Relaxed structures: YBiO3

Films of YBiO3 with (0001) faces were cut to different thicknesses. Each has the bulk's composition, and bare surfaces. The in-plane lattice was held at the bulk's, and all atoms relaxed.

YBiO3 (R-3), relaxed in HSE06 (VASP):
{"group": "R-3", "cell": {"a": 6.007, "c": 14.843}, "sites": [["Bi", "6c", 0, 0, 0.3547], ["O", "18f", 0.0428, 0.6233, 0.4136], ["Y", "6c", 0, 0, 0.1394]]}

The (0001) surface of YBiO3 (R-3), 4.9 Å film, relaxed in HSE06 (VASP):
10
Lattice="6.0088 0 0 -3.0044 5.2038 0 0 0 17.1375" pbc="T T F"
Y 3.004 1.735 6.54
O 4.24 0.225 7.14
O 1.079 1.419 7.14
O 3.694 3.56 7.14
Bi 0 0 8.273
Bi 0 3.469 8.865
O -1.079 2.05 9.997
O 1.768 3.245 9.997
O -0.69 5.113 9.997
Y 3.004 1.735 10.598

The (0001) surface of YBiO3 (R-3), 4.9 Å film, relaxed in PBEsol (GPAW):
10
Lattice="5.9739 0 0 -2.9869 5.1735 0 0 0 17.1375" pbc="T T F"
Y 2.987 1.725 6.649
O 4.153 0.164 7.267
O 1.052 1.495 7.267
O 3.755 3.515 7.267
Bi 0 0 8.49
Bi 0 3.449 8.648
O -1.052 1.954 9.87
O 1.821 3.285 9.87
O -0.768 5.108 9.87
Y 2.987 1.725 10.488

The (0001) surface of YBiO3 (R-3), 4.9 Å film, relaxed in r2SCAN (VASP):
10
Lattice="6.022 0 0 -3.011 5.2152 0 0 0 17.1375" pbc="T T F"
Y 3.011 1.738 6.612
O 4.224 0.196 7.226
O 1.069 1.459 7.226
O 3.741 3.56 7.226
Bi 0 0 8.413
Bi 0 3.477 8.725
O -1.069 2.017 9.912
O 1.798 3.281 9.912
O -0.73 5.132 9.912
Y 3.011 1.738 10.525

The (0001) surface of YBiO3 (R-3), 9.8 Å film, relaxed in HSE06 (VASP):
20
Lattice="6.0088 0 0 -3.0044 5.2038 0 0 0 22.0588" pbc="T T F"
O 4.28 0.11 7.266
O 0.96 1.442 7.266
O 3.773 3.651 7.266
Bi 0 3.469 7.804
Y 3.004 1.735 7.944
Bi 0 0 8.492
O 2.635 0.006 9.582
O 4.686 2.279 9.582
O 1.692 2.919 9.582
Y 0 3.469 10.982
Y 3.004 1.735 11.077
O 1.313 2.285 12.477
O -1.682 2.924 12.477
O 0.369 5.198 12.477
Bi 0 0 13.567
Y 0 3.469 14.114
Bi 3.004 1.735 14.255
O -0.769 1.553 14.792
O 2.044 3.761 14.792
O -1.275 5.093 14.792

The (0001) surface of YBiO3 (R-3), 9.8 Å film, relaxed in PBEsol (GPAW):
20
Lattice="5.9739 0 0 -2.9869 5.1735 0 0 0 22.0588" pbc="T T F"
O 4.256 0.115 7.267
O 0.958 1.43 7.267
O 3.746 3.629 7.267
Bi 0 3.449 7.799
Y 2.987 1.725 7.957
Bi 0 0 8.542
O 2.604 0.016 9.596
O 4.658 2.247 9.596
O 1.699 2.911 9.596
Y 0 3.449 10.977
Y 2.987 1.725 11.082
O 1.288 2.263 12.463
O -1.671 2.926 12.463
O 0.383 5.158 12.463
Bi 0 0 13.517
Y 0 3.449 14.102
Bi 2.987 1.725 14.259
O -0.759 1.545 14.791
O 2.029 3.743 14.791
O -1.269 5.059 14.791

The (0001) surface of YBiO3 (R-3), 9.8 Å film, relaxed in r2SCAN (VASP):
20
Lattice="6.022 0 0 -3.011 5.2152 0 0 0 22.0588" pbc="T T F"
O 4.294 0.113 7.254
O 0.961 1.44 7.254
O 3.777 3.663 7.254
Bi 0 3.477 7.784
Y 3.011 1.738 7.93
Bi 0 0 8.51
O 2.633 0.008 9.579
O 4.699 2.276 9.579
O 1.702 2.931 9.579
Y 0 3.477 10.98
Y 3.011 1.738 11.078
O 1.309 2.284 12.48
O -1.688 2.94 12.48
O 0.378 5.207 12.48
Bi 0 0 13.549
Y 0 3.477 14.129
Bi 3.011 1.738 14.275
O -0.766 1.553 14.805
O 2.05 3.775 14.805
O -1.283 5.102 14.805

The (0001) surface of YBiO3 (R-3), 14.8 Å film, relaxed in HSE06 (VASP):
30
Lattice="6.0088 0 0 -3.0044 5.2038 0 0 0 26.9801" pbc="T T F"
O 4.297 0.128 7.197
O 0.967 1.419 7.197
O 3.75 3.657 7.197
Y 3.004 1.735 7.703
Bi 0 3.469 7.885
Bi 0 0 8.419
O -1.258 2.307 9.514
O 1.635 2.961 9.514
O -0.377 5.139 9.514
Y 3.004 1.735 10.761
Y 0 3.469 11.168
O 3.621 0.173 12.289
O 1.344 1.981 12.289
O 4.048 3.049 12.289
Bi 0 0 13.14
Bi 3.004 1.735 13.84
O -0.617 1.561 14.691
O 1.961 3.889 14.691
O -1.344 4.957 14.691
Y 0 3.469 15.812
Y 0 0 16.219
O 0.377 1.799 17.466
O -1.635 3.977 17.466
O 1.257 4.631 17.466
Bi 3.004 1.735 18.561
Bi 0 3.469 19.095
Y 0 0 19.277
O 2.037 0.316 19.783
O 4.717 1.607 19.783
O 2.259 3.281 19.783

The (0001) surface of YBiO3 (R-3), 14.8 Å film, relaxed in PBEsol (GPAW):
30
Lattice="5.9739 0 0 -2.9869 5.1735 0 0 0 26.9801" pbc="T T F"
O 4.272 0.127 7.21
O 0.961 1.41 7.21
O 3.728 3.636 7.21
Y 2.987 1.725 7.761
Bi 0 3.449 7.856
Bi 0 0 8.487
O -1.252 2.272 9.535
O 1.645 2.953 9.535
O -0.393 5.122 9.535
Y 2.987 1.725 10.804
Y 0 3.449 11.141
O 3.664 0.148 12.268
O 1.283 1.926 12.268
O 4.013 3.099 12.268
Bi 0 0 13.064
Bi 2.987 1.725 13.916
O -0.677 1.576 14.712
O 1.96 3.799 14.712
O -1.283 4.972 14.712
Y 0 3.449 15.839
Y 0 0 16.176
O 0.393 1.776 17.445
O -1.645 3.945 17.445
O 1.252 4.626 17.445
Bi 2.987 1.725 18.494
Bi 0 3.449 19.124
Y 0 0 19.219
O 2.026 0.314 19.77
O 4.689 1.597 19.77
O 2.246 3.262 19.77

The (0001) surface of YBiO3 (R-3), 14.8 Å film, relaxed in r2SCAN (VASP):
30
Lattice="6.022 0 0 -3.011 5.2152 0 0 0 26.9801" pbc="T T F"
O 4.311 0.127 7.201
O 0.966 1.418 7.201
O 3.756 3.67 7.201
Y 3.011 1.738 7.719
Bi 0 3.477 7.859
Bi 0 0 8.459
O -1.259 2.301 9.519
O 1.648 2.974 9.519
O -0.389 5.155 9.519
Y 3.011 1.738 10.782
Y 0 3.477 11.162
O 3.663 0.163 12.287
O 1.32 1.962 12.287
O 4.05 3.091 12.287
Bi 0 0 13.082
Bi 3.011 1.738 13.899
O -0.652 1.576 14.693
O 1.972 3.863 14.693
O -1.32 4.992 14.693
Y 0 3.477 15.818
Y 0 0 16.198
O 0.389 1.799 17.461
O -1.648 3.979 17.461
O 1.259 4.652 17.461
Bi 3.011 1.738 18.521
Bi 0 3.477 19.121
Y 0 0 19.261
O 2.045 0.32 19.779
O 4.722 1.611 19.779
O 2.266 3.284 19.779

The (0001) surface of YBiO3 (R-3), 19.7 Å film, relaxed in HSE06 (VASP):
40
Lattice="6.0088 0 0 -3.0044 5.2038 0 0 0 31.9014" pbc="T T F"
O 4.294 0.126 7.229
O 0.966 1.422 7.229
O 3.753 3.656 7.229
Y 3.004 1.735 7.762
Bi 0 3.469 7.911
Bi 0 0 8.45
O -1.272 2.311 9.55
O 1.639 2.946 9.55
O -0.366 5.15 9.55
Y 3.004 1.735 10.826
Y 0 3.469 11.181
O 3.544 0.141 12.361
O 1.354 2.064 12.361
O 4.115 2.999 12.361
Bi 0 0 13.214
Bi 3.004 1.735 13.896
O -0.672 1.465 14.728
O 2.072 3.89 14.728
O -1.4 5.053 14.728
Y 0 3.469 15.462
Y 0 0 16.439
O 0.672 2.005 17.173
O -1.604 3.62 17.173
O 0.933 4.783 17.173
Bi 3.004 1.735 18.005
Bi 0 3.469 18.688
O 1.894 0.47 19.541
O 4.655 1.405 19.541
O 2.465 3.329 19.541
Y 0 0 20.721
Y 3.004 1.735 21.076
O 4.37 0.523 22.352
O 1.272 1.158 22.352
O 3.371 3.523 22.352
Bi 0 3.469 23.451
Bi 0 0 23.99
Y 3.004 1.735 24.139
O -0.966 2.047 24.672
O 1.715 3.343 24.672
O -0.748 5.017 24.672

The (0001) surface of YBiO3 (R-3), 19.7 Å film, relaxed in PBEsol (GPAW):
40
Lattice="5.9739 0 0 -2.9869 5.1735 0 0 0 31.9014" pbc="T T F"
O 4.269 0.124 7.311
O 0.96 1.414 7.311
O 3.732 3.635 7.311
Y 2.987 1.725 7.882
Bi 0 3.449 7.949
Bi 0 0 8.584
O -1.265 2.272 9.634
O 1.652 2.941 9.634
O -0.386 5.133 9.634
Y 2.987 1.725 10.926
Y 0 3.449 11.223
O 3.555 0.117 12.416
O 1.311 2.036 12.416
O 4.095 3.02 12.416
Bi 0 0 13.192
Bi 2.987 1.725 14.01
O -0.701 1.449 14.766
O 2.083 3.842 14.766
O -1.382 5.056 14.766
Y 0 3.449 15.452
Y 0 0 16.45
O 0.701 2 17.135
O -1.605 3.566 17.135
O 0.904 4.781 17.135
Bi 2.987 1.725 17.891
Bi 0 3.449 18.71
O 1.879 0.429 19.486
O 4.663 1.413 19.486
O 2.419 3.332 19.486
Y 0 0 20.679
Y 2.987 1.725 20.975
O 4.322 0.508 22.267
O 1.265 1.177 22.267
O 3.373 3.489 22.267
Bi 0 3.449 23.317
Bi 0 0 23.952
Y 2.987 1.725 24.02
O -0.96 2.035 24.59
O 1.705 3.325 24.59
O -0.745 4.988 24.59

The (0001) surface of YBiO3 (R-3), 19.7 Å film, relaxed in r2SCAN (VASP):
40
Lattice="6.022 0 0 -3.011 5.2152 0 0 0 31.9014" pbc="T T F"
O 4.308 0.125 7.285
O 0.965 1.422 7.285
O 3.76 3.668 7.285
Y 3.011 1.738 7.83
Bi 0 3.477 7.933
Bi 0 0 8.541
O -1.275 2.302 9.605
O 1.655 2.96 9.605
O -0.38 5.169 9.605
Y 3.011 1.738 10.902
Y 0 3.477 11.221
O 3.562 0.125 12.422
O 1.338 2.068 12.422
O 4.133 3.022 12.422
Bi 0 0 13.206
Bi 3.011 1.738 13.997
O -0.699 1.453 14.756
O 2.102 3.883 14.756
O -1.403 5.094 14.756
Y 0 3.477 15.429
Y 0 0 16.473
O 0.699 2.024 17.145
O -1.608 3.598 17.145
O 0.909 4.809 17.145
Bi 3.011 1.738 17.904
Bi 0 3.477 18.696
O 1.889 0.454 19.48
O 4.684 1.409 19.48
O 2.46 3.352 19.48
Y 0 0 20.68
Y 3.011 1.738 21
O 4.367 0.517 22.296
O 1.275 1.175 22.296
O 3.391 3.523 22.296
Bi 0 3.477 23.361
Bi 0 0 23.969
Y 3.011 1.738 24.072
O -0.965 2.055 24.616
O 1.714 3.352 24.616
O -0.749 5.024 24.616
